Crystal record: Sn2Ge2S3Te (Pm)

This crystal was built from Sn2Ge2Se3Te (Pm; itself made from GeSe by substitution) by replacing Se by S.

Quantum ESPRESSO relaxed the cell in rev-vdW-DF2, with GBRV 1.5 ultrasoft PBE pseudopotentials, cutoffs of 60 Ry for the orbitals and 480 Ry for the density, and Gaussian smearing of 0.02 eV. That geometry also served for the hybrid HSE06 (VASP) and rSCAN (VASP). A copy was also relaxed with LDA (VASP).

Computing times, on virtual CPUs of a shared server
Method | k-points | One run
rev-vdW-DF2 (Quantum ESPRESSO) | 6×6×2 | 3.9 min on 8 CPUs
LDA (VASP) | 6×6×2 | not given
rSCAN (VASP) | 6×6×2 | not given
HSE06 (VASP) | 3×4×1 | not given
One run is the wall time to compute the 8-atom cell from scratch, at fixed geometry with those k-points, plus any analysis of its bands, orbitals and charges, which differs between methods.

The HSE06 k-mesh misses a band edge, which was reached by a step of 0.41 eV along the rev-vdW-DF2 bands. Spin-orbit coupling is left out of the properties listed below, though the crystal holds Te. The formation energy's elemental references include the S8 molecule.

The crystal is monoclinic (Pm). Its primitive cell in fractional coordinates:
a, b, c = 4.669, 3.947, 10.919 Å; α, β, γ = 90°, 89.74°, 90°
Ge 0.6411 0 0.3924
Ge 0.3147 0.5 0.5877
S 0.5141 0 0.1736
S 0.999 0 0.6319
S 0.9702 0.5 0.3662
Sn 0.1436 0.5 0.1324
Sn 0.9343 0 0.8732
Te 0.483 0.5 0.8427

Property | Method and value
Band gap (eV) | rev-vdW-DF2 gives 0.39, HSE06 gives 0.70, rSCAN gives 0.48, LDA gives 0.36
Formation energy (eV/atom) | rev-vdW-DF2 gives −0.358, LDA gives −0.337
Volume per atom (Å³) | rev-vdW-DF2 gives 25.15, LDA gives 23.32
Harmonic-mean hole mass (m_e) | rSCAN gives 0.60

In rev-vdW-DF2 the gap is indirect. All-electron PBEsol in the program FLEUR disagrees on the harmonic-mean hole mass, giving 0.99 m_e.

The polar vibrations of monochalcogenides of Ge, Sn or Pb are sensitive to the pseudopotential, the basis and, with a narrow gap or none, the k-mesh. Under one functional, two programs can differ on them by tens of cm⁻¹, and even on whether the cell is stable, so a difference between methods needn't come from the functional. At 0 K, local-orbital LDA in the program CP2K finds no imaginary vibration at the zone centre.